Relaxed structures: BaTiO3

In BaTiO3, every Ba atom was replaced by Sr or Pb. Each began in the structure of BaTiO3, and the atoms and the lattice relaxed within its symmetry.

PbTiO3 (Amm2), unstable to distortion according to a learned potential, relaxed in PBE (VASP):
{"group": "Amm2", "cell": {"a": 3.913, "b": 5.694, "c": 5.852}, "sites": [["O", "2a", 0, 0, 0.4652], ["O", "4e", 0.5, 0.2495, 0.2211], ["Pb", "2a", 0, 0, 0.0492], ["Ti", "2b", 0.5, 0, 0.5233]]}

SrTiO3 (Amm2), held on the lattice of BaTiO3, relaxed in PBE (VASP):
{"group": "Amm2", "cell": {"a": 3.982, "b": 5.808, "c": 5.859}, "sites": [["O", "2a", 0, 0, 0.4754], ["O", "4e", 0.5, 0.2448, 0.7254], ["Sr", "2a", 0, 0, 0.029], ["Ti", "2b", 0.5, 0, 0.5247]]}
